Relaxed structures: AgInSe2

Films of AgInSe2 with (110) faces were cut to different thicknesses. Each has the bulk's composition, and bare surfaces. The in-plane lattice was held at the bulk's, and all atoms relaxed.

The (110) surface of AgInSe2 (I-42d), 4.4 Å film, relaxed in PBE (GPAW):
8
Lattice="7.4463 0 0 -2.3019 7.0815 0 0 0 15.2246" pbc="T T F"
Se 2.793 5.877 6.013
Se 0.189 2.602 6.64
In 6.954 0.149 7.139
Ag 2.789 3.764 7.436
Ag 3.94 0.223 7.788
In 5.803 3.69 8.085
Se -0.962 6.143 8.585
Se 3.944 2.336 9.212

The (110) surface of AgInSe2 (I-42d), 10.9 Å film, relaxed in PBE (GPAW):
20
Lattice="7.4463 0 0 -2.3019 7.0815 0 0 0 21.7892" pbc="T T F"
Se 2.721 6.226 6.018
Se 0.061 2.669 6.619
In 7.049 0.151 7.133
Ag 2.376 3.938 7.125
Ag 1.759 6.869 8.36
Se -0.923 6.207 8.729
Se 3.889 2.55 8.761
In -1.117 3.567 8.779
Se 2.638 6.138 10.819
In 2.648 3.486 10.895
Ag -2.282 7.067 10.895
Se 0.123 2.675 10.97
Se 3.921 2.595 13.028
In 1.406 7.041 13.01
Se -1.044 6.04 13.06
Ag -0.844 3.286 13.43
In 7.18 0.331 14.656
Ag 2.134 3.605 14.664
Se 2.625 6.198 15.17
Se 0.064 2.569 15.771
